Computed properties of SnCd5S2Se4 (C2/m)

This crystal was derived from SnGe5S2Se4 (C2/m; itself made from GeSe by substitution) by replacing Ge by Cd.

Method
The geometry is from r2SCAN (VASP, 500 eV cutoff) under symmetry constraints. Values from PBEsol (VASP) and the machine-learned potential PET-MAD-S 1.6 follow a separate relaxation.

Computing times, on virtual CPUs of a shared Intel Xeon server
Method | k-points | One run
r2SCAN (VASP) | 8×4×8 | 5.1 min on 16 CPUs
PBEsol (VASP) | 8×4×8 | 2.4 min on 8 CPUs
PET-MAD-S 1.6 | n/a | under 1 s on 1 CPU
One run is the wall time to compute the 12-atom cell from scratch, at fixed geometry with those k-points, plus any analysis of its bands, orbitals and charges, which differs between methods.

The formation energy's elemental references include the S8 molecule. The density of states is a broadened average over interpolated bands, and can be 20% or more from the value at the Fermi level itself.

Structure
The crystal is monoclinic (C2/m). Its primitive cell in POSCAR format:
SnCd5S2Se4
1.0
0 4.0257 0
-1.8399 0 7.8318
8.7045 -2.0129 -0.0093
S Cd Se Sn
2 5 4 1
Direct
0.333 0.4223 0.666
0.667 0.5777 0.334
0.1728 0.3458 0.3456
0.8272 0.6542 0.6544
0.5 0.5 0
0.1667 0.8219 0.3335
0.8333 0.1781 0.6665
0.0019 0.739 0.0039
0.6712 0.0904 0.3424
0.3288 0.9096 0.6576
0.9981 0.261 0.9961
0.5 0 0

Stability
At 0 K, PET-MAD-S 1.6 finds no imaginary vibration in a supercell of 24 atoms.

Properties
Formation energy (eV/atom): r2SCAN gives −0.623, PBEsol gives −0.488, PET-MAD-S 1.6 gives −0.635
Volume per atom (Å³): r2SCAN gives 22.86, PBEsol gives 22.10, PET-MAD-S 1.6 gives 22.73
Bulk modulus (GPa): PET-MAD-S 1.6 gives 62
Density of states within 0.4 eV of E_F (states/eV per atom): r2SCAN gives 0.07, PBEsol gives 0.10

It has no band gap in r2SCAN, and the states at the Fermi level are mainly Se p and Cd s.